Relaxed structures: PdNi5Se8

One point defect at a time was put into PdNi5Se8: Se-on-Ni antisite (4-fold site); Pd-on-Ni antisite (6-fold site). The perfect cell has 28 atoms. Its lattice was held, and the atoms relaxed.

A neutral Se-on-Ni antisite (4-fold site) in PdNi5Se8 (I-4m2), 28-atom cell, relaxed in r2SCAN:
28
Lattice="0 -5.022 -5.022 0 -5.022 5.022 -10.0441 0 0" pbc="T T T"
Ni -3.808 -3.745 -3.744
Se -1.462 -3.598 -3.589
Se -8.547 -6.428 -3.485
Pd -7.527 -2.534 -2.534
Se -1.588 -1.501 -1.491
Se -8.535 -8.498 -1.414
Se -6.334 -6.34 -1.323
Se -3.763 -3.697 -1.332
Ni -3.889 -1.278 -1.279
Ni -8.756 -6.171 -1.151
Ni -1.334 -3.803 -1.233
Se -1.118 -6.146 -1.116
Se -8.958 -3.84 -1.095
Ni -5.032 -5.018 0.004
Se -6.141 -8.936 1.103
Se -1.114 -3.898 1.131
Se -3.884 -1.11 1.106
Ni -1.333 -6.263 1.228
Se -8.956 -6.116 1.181
Se -3.764 -6.355 1.325
Ni -8.736 -3.759 1.26
Se -6.303 -3.689 1.328
Ni -6.215 -1.276 1.275
Pd -2.52 -2.509 2.51
Ni -6.207 -3.742 3.741
Se -6.201 -6.131 3.908
Se -3.878 -3.915 3.912
Se -9.797 -5.359 4.655

A neutral Se-on-Ni antisite (4-fold site) in PdNi5Se8 (I-4m2), 28-atom cell, relaxed in PBEsol:
28
Lattice="0 -4.9751 -4.9751 0 -4.9751 4.9751 -9.9501 0 0" pbc="T T T"
Se -6.07 -3.886 -3.884
Se -8.45 -6.36 -3.43
Se -8.462 -8.411 -1.38
Se -6.277 -6.289 -1.311
Se -3.719 -3.673 -1.337
Ni -1.318 -3.765 -1.23
Ni -8.667 -6.099 -1.125
Se -1.098 -6.081 -1.117
Se -8.876 -3.788 -1.067
Se -6.154 -1.103 -1.101
Se -9.762 -0.316 -0.294
Ni -4.985 -4.972 0.001
Se -1.097 -3.855 1.109
Se -3.843 -1.109 1.082
Ni -1.319 -6.194 1.199
Se -8.877 -6.041 1.185
Ni -3.756 -8.696 1.253
Se -3.718 -6.309 1.299
Ni -8.654 -3.707 1.269
Se -6.25 -3.655 1.323
Ni -6.149 -1.273 1.268
Se -1.428 -8.535 1.402
Pd -7.458 -7.493 2.454
Pd -2.493 -2.491 2.487
Se -1.587 -6.466 3.471
Ni -3.863 -6.259 3.69
Ni -6.157 -3.711 3.706
Se -3.849 -3.892 3.865

A neutral Pd-on-Ni antisite (6-fold site) in PdNi5Se8 (I-4m2), 28-atom cell, relaxed in r2SCAN:
28
Lattice="0 -5.022 -5.022 0 -5.022 5.022 -10.0441 0 0" pbc="T T T"
Se -6.244 -3.934 -3.934
Pd -3.763 -3.763 -3.763
Se -1.242 -3.656 -3.656
Pd -2.483 -7.527 -2.505
Pd -7.551 -2.507 -2.507
Se -6.366 -6.366 -1.344
Ni -8.782 -6.279 -1.257
Se -3.654 -3.671 -1.256
Ni -3.766 -1.263 -1.263
Se -1.33 -1.332 -1.332
Ni -1.232 -3.756 -1.237
Se -1.108 -6.132 -1.11
Se -8.913 -3.908 -1.104
Se -6.152 -1.125 -1.125
Ni -5.041 -5.021 0.001
Ni -10.025 -0.002 -0.002
Se -8.913 -6.126 1.114
Se -1.093 -3.895 1.127
Se -3.937 -1.211 1.102
Ni -1.232 -6.259 1.266
Ni -8.783 -3.762 1.26
Se -6.386 -3.689 1.333
Se -8.716 -1.35 1.347
Ni -6.31 -1.284 1.253
Se -3.654 -6.278 1.351
Ni -6.31 -3.769 3.738
Se -8.716 -3.675 3.672
Se -3.937 -3.92 3.811

A neutral Pd-on-Ni antisite (6-fold site) in PdNi5Se8 (I-4m2), 28-atom cell, relaxed in PBEsol:
28
Lattice="0 -4.9751 -4.9751 0 -4.9751 4.9751 -9.9501 0 0" pbc="T T T"
Se -6.188 -3.902 -3.902
Pd -3.725 -3.725 -3.725
Se -1.226 -3.617 -3.617
Pd -2.459 -7.456 -2.481
Pd -7.482 -2.484 -2.484
Se -6.31 -6.309 -1.334
Ni -3.727 -1.256 -1.256
Se -1.321 -1.322 -1.322
Ni -8.696 -6.223 -1.248
Ni -1.224 -3.718 -1.227
Se -3.613 -3.634 -1.24
Se -1.095 -6.072 -1.097
Se -8.832 -3.875 -1.091
Se -6.092 -1.113 -1.113
Ni -4.994 -4.975 0
Ni -9.93 -0.003 -0.003
Se -8.832 -6.066 1.1
Se -1.081 -3.86 1.115
Se -3.905 -1.203 1.088
Ni -6.255 -1.277 1.245
Se -3.613 -6.215 1.341
Ni -1.224 -6.202 1.257
Ni -8.697 -3.723 1.252
Se -6.328 -3.654 1.321
Se -8.633 -1.34 1.338
Se -8.633 -3.637 3.635
Ni -6.255 -3.73 3.699
Se -3.905 -3.887 3.772
